Crystal record: CaPdRhGe2 (I-4m2)

The starting structure is a calculated one from the Alexandria database (agm005016967).

Our DFT code relaxed the cell in r2SCAN, with our DFT code's soft PAW datasets, plane waves to 500 eV, Gaussian smearing of 0.1 eV. A copy was also relaxed with the hybrid HSE06 (our DFT code).

Computing times, on virtual CPUs of a shared AMD EPYC server
Method | k-points | One run
r2SCAN (our DFT code) | 10×10×10 | 69 s on 1 CPU
LAK (VASP) | 10×10×10 | not given
MS-B86bl (VASP) | 10×10×10 | not given
HSE06 (our DFT code) | 8×8×8 | 63 s on 6 CPUs
One run is the wall time to compute the 5-atom cell from scratch, at fixed geometry with those k-points, plus any analysis of its bands, orbitals and charges, which differs between methods.

The plasma energy is the unscreened one, from the bands' slopes on the Fermi surface, which was sampled on a fine grid of its own, and not on the k-mesh. It is not the plasmon's energy, which is shifted by transitions between bands. Among metals that have been measured, Drude fits to optical data mostly come within 10% of such values for simple and noble metals. They are up to about 40% lower for transition metals and their compounds, and lower still for strongly correlated ones. The mean over directions is a root mean square. The resistivity is only the part that phonons cause in a perfect, ordered crystal, by the Boltzmann equation with harmonic phonons and no thermal expansion. In tests, half of 74 compounds measured 1.1 to 2 times r2SCAN's value, or 1.2 to 2.1 times PBEsol's, in part from their defects. A quarter measured more, carbides often several times as much, and a few about a third less than was computed. The mean over directions is the inverse of the mean conductivity, and is near a polycrystal's value. HSE06 tends to make a metal's bands too wide and its moments too large, so a GGA is often nearer to measurement.

data_CaPdRhGe2
_symmetry_space_group_name_H-M 'I-4m2'
_symmetry_Int_Tables_number 119
_cell_length_a 4.172
_cell_length_b 4.172
_cell_length_c 10.437
_cell_angle_alpha 90
_cell_angle_beta 90
_cell_angle_gamma 90
loop_
_atom_site_label
_atom_site_fract_x
_atom_site_fract_y
_atom_site_fract_z
Ca1 0 0 0
Ge1 0 0 0.3776
Rh1 0.5 0 0.25
Pd1 0 0.5 0.25

Property | Method and value
Formation energy (eV/atom) | r2SCAN gives −0.770, HSE06 gives −0.834
Volume per atom (Å³) | r2SCAN gives 18.17, HSE06 gives 18.14
Resistivity from phonons at 300 K (mean over directions), in μΩ cm | r2SCAN gives 25.0
Drude plasma energy (mean over directions), in eV | r2SCAN gives 4.25

It has no band gap in r2SCAN. It has none in HSE06 either.

At 0 K, r2SCAN finds no imaginary vibration in a supercell of 320 atoms.